Relaxed structures: Ru5Cu2Ni

In Ru5Cu2Ni, every Ru atom was replaced by Fe, Ir or Pt. Each began in the structure of Ru5Cu2Ni, and the atoms and the lattice relaxed within its symmetry.

Ru5Cu2Ni (R-3m), spin-polarized, unstable to distortion according to a learned potential, relaxed in PBEsol (VASP):
{"group": "R-3m", "cell": {"a": 4.155, "c": 20.336}, "sites": [["Cu", "6c", 0, 0, 0.2487], ["Ni", "3a", 0, 0, 0], ["Ru", "3b", 0, 0, 0.5], ["Ru", "6c", 0, 0, 0.122], ["Ru", "6c", 0, 0, 0.3725]]}

Fe5Cu2Ni (R-3m), held on the lattice of Ru5Cu2Ni, spin-polarized, relaxed in PBEsol (VASP):
{"group": "R-3m", "cell": {"a": 4.155, "c": 20.336}, "sites": [["Cu", "6c", 0, 0, 0.2489], ["Fe", "3b", 0, 0, 0.5], ["Fe", "6c", 0, 0, 0.1251], ["Fe", "6c", 0, 0, 0.3753], ["Ni", "3a", 0, 0, 0]]}
